Relaxed structures: In4GaAlP6

In In4GaAlP6, one P atom in 18 (site 4 of 6) was replaced by As or Se. All runs used one cell of 36 atoms, in which the atoms and the lattice relaxed.

As substituting for P (site 4 of 6) in In4GaAlP6 (P3m1), 1 in 18, relaxed in r2SCAN (VASP):
{"group": "P31m", "cell": {"a": 7.063, "c": 20.021}, "sites": [["Al", "1a", 0, 0, 0.5033], ["Al", "2b", "1/3", "2/3", 0.5061], ["As", "1a", 0, 0, 0.6251], ["Ga", "3c", 0, 0.3414, 0.662], ["In", "1a", 0, 0, 0.9975], ["In", "2b", "1/3", "2/3", 0.9971], ["In", "3c", 0, 0.3334, 0.1698], ["In", "3c", 0, 0.6657, 0.3426], ["In", "3c", 0, 0.6673, 0.8247], ["P", "1a", 0, 0, 0.1245], ["P", "2b", "1/3", "2/3", 0.1243], ["P", "2b", "1/3", "2/3", 0.6249], ["P", "3c", 0, 0.3327, 0.297], ["P", "3c", 0, 0.3346, 0.7796], ["P", "3c", 0, 0.6656, 0.4707], ["P", "3c", 0, 0.6671, 0.9518]]}

As substituting for P (site 4 of 6) in In4GaAlP6 (P3m1), 1 in 18, relaxed in PBEsol (VASP):
{"group": "P31m", "cell": {"a": 7.039, "c": 19.94}, "sites": [["Al", "1a", 0, 0, 0.503], ["Al", "2b", "1/3", "2/3", 0.5059], ["As", "1a", 0, 0, 0.6254], ["Ga", "3c", 0, 0.3419, 0.6619], ["In", "1a", 0, 0, 0.9976], ["In", "2b", "1/3", "2/3", 0.9972], ["In", "3c", 0, 0.3334, 0.1698], ["In", "3c", 0, 0.6655, 0.3425], ["In", "3c", 0, 0.6672, 0.8248], ["P", "1a", 0, 0, 0.1246], ["P", "2b", "1/3", "2/3", 0.1244], ["P", "2b", "1/3", "2/3", 0.6251], ["P", "3c", 0, 0.3326, 0.2969], ["P", "3c", 0, 0.3345, 0.7798], ["P", "3c", 0, 0.6656, 0.4706], ["P", "3c", 0, 0.6671, 0.9519]]}

Se substituting for P (site 4 of 6) in In4GaAlP6 (P3m1), 1 in 18, relaxed in r2SCAN (VASP):
{"group": "P31m", "cell": {"a": 7.096, "c": 19.933}, "sites": [["Al", "1a", 0, 0, 0.5037], ["Al", "2b", "1/3", "2/3", 0.5051], ["Ga", "3c", 0, 0.3619, 0.662], ["In", "1a", 0, 0, 0.9971], ["In", "2b", "1/3", "2/3", 0.9967], ["In", "3c", 0, 0.3335, 0.1697], ["In", "3c", 0, 0.6665, 0.8238], ["In", "3c", 0, 0.6669, 0.3428], ["P", "1a", 0, 0, 0.1249], ["P", "2b", "1/3", "2/3", 0.1246], ["P", "2b", "1/3", "2/3", 0.624], ["P", "3c", 0, 0.3335, 0.2978], ["P", "3c", 0, 0.3338, 0.7789], ["P", "3c", 0, 0.667, 0.4721], ["P", "3c", 0, 0.6671, 0.9516], ["Se", "1a", 0, 0, 0.6272]]}

Se substituting for P (site 4 of 6) in In4GaAlP6 (P3m1), 1 in 18, relaxed in PBEsol (VASP):
{"group": "P31m", "cell": {"a": 7.069, "c": 19.884}, "sites": [["Al", "1a", 0, 0, 0.5024], ["Al", "2b", "1/3", "2/3", 0.504], ["Ga", "3c", 0, 0.3599, 0.6623], ["In", "1a", 0, 0, 0.9974], ["In", "2b", "1/3", "2/3", 0.9971], ["In", "3c", 0, 0.3335, 0.1699], ["In", "3c", 0, 0.6658, 0.8245], ["In", "3c", 0, 0.6669, 0.3426], ["P", "1a", 0, 0, 0.125], ["P", "2b", "1/3", "2/3", 0.1247], ["P", "2b", "1/3", "2/3", 0.6234], ["P", "3c", 0, 0.333, 0.7793], ["P", "3c", 0, 0.3335, 0.2977], ["P", "3c", 0, 0.6669, 0.4717], ["P", "3c", 0, 0.667, 0.9518], ["Se", "1a", 0, 0, 0.6269]]}
